Cubic Li2CuAs from first principles

The starting structure is a calculated one from the Open Quantum Materials Database.

r2SCAN: meta-GGA DFT (VASP), gave the structure
HSE06: hybrid DFT (VASP), at the r2SCAN geometry

Computing times, on virtual CPUs of a shared AMD EPYC server
Method | k-points | One run
r2SCAN (VASP) | 11×11×11 | 3.1 min on 1 CPU
r2SCAN+D4 (VASP) | 11×11×11 | 5.4 min on 1 CPU
TASK (VASP) | 11×11×11 | 3.9 min on 1 CPU
B3LYP (VASP) | 6×6×6 | 2.9 min on 6 CPUs
HSE06 (VASP) | 10×10×10 | 5.7 min on 12 CPUs
RPA@r2SCAN (VASP) | n/a | 18 min on 8 CPUs
One run is the wall time to compute the 4-atom cell from scratch, at fixed geometry with those k-points, plus any analysis of its bands, orbitals and charges, which differs between methods. HSE06 (VASP) takes its exact exchange from every second k-point along each axis. The RPA's time for a cell covers about twenty starts of its program, on the primitive cell and several k-meshes, which count as one run.

For the thermal conductivity, force constants were fitted to randomly displaced supercells, with k-meshes of their own, for the phonons' Boltzmann equation with three-phonon, four-phonon and isotope scattering. The crystal is perfect, ordered and at its 0 K volume, and conduction and scattering by electrons are left out. With r2SCAN or PBEsol, half of about 90 measured crystals came within a fifth and nine in ten within a factor of 2, not counting the softest and most anharmonic, for which no value is given. Heat that tunnels between modes is added, by Wigner's formula. Where no program gave Born charges under r2SCAN, PBEsol's were used, which in eleven tests changed a value by up to 4%. Where vibrations are sensitive to thermal motion, as here, PBEsol has typically come out a sixth too low.

Property | r2SCAN | HSE06
Band gap (eV) | 1.04 | 1.49
Formation energy (eV/atom) | −0.569 | n/a
Volume per atom (Å³) | 13.04 | n/a
Mean lattice thermal conductivity at 300 K (W/(m K)) | 2.64 | n/a

In r2SCAN the gap is direct; the valence edge is mainly As p and Cu d; the conduction edge is mainly As s and Cu s. In GPAW, PBEsol gives a band gap of 0.46 eV (while in VASP it gives 0.54 eV) and a mean lattice thermal conductivity at 300 K of 2.70 W/(m K) (while in VASP it gives 3.01 W/(m K)). BLYP in the program Quantum ESPRESSO disagrees on the band gap, giving 0.04 eV. All-electron PBEsol in the program Elk disagrees on the band gap, giving 0.43 eV.

At 0 K, PBEsol in the program VASP finds no imaginary vibration at the zone centre. The RPA's numerical error is about 5 meV per atom in a crystal with a clear gap and 15 in one without, or at times three times that, so it doesn't resolve smaller differences. In RPA@r2SCAN (VASP), at the r2SCAN geometry, this crystal's formation energy from the elements is −0.570 eV/atom.

data_Li2CuAs
_symmetry_space_group_name_H-M 'F-43m'
_symmetry_Int_Tables_number 216
_cell_length_a 5.931
_cell_length_b 5.931
_cell_length_c 5.931
_cell_angle_alpha 90
_cell_angle_beta 90
_cell_angle_gamma 90
loop_
_atom_site_label
_atom_site_fract_x
_atom_site_fract_y
_atom_site_fract_z
Li1 0 0 0
Li2 0.25 0.25 0.25
Cu1 0 0 0.5
As1 0.25 0.25 0.75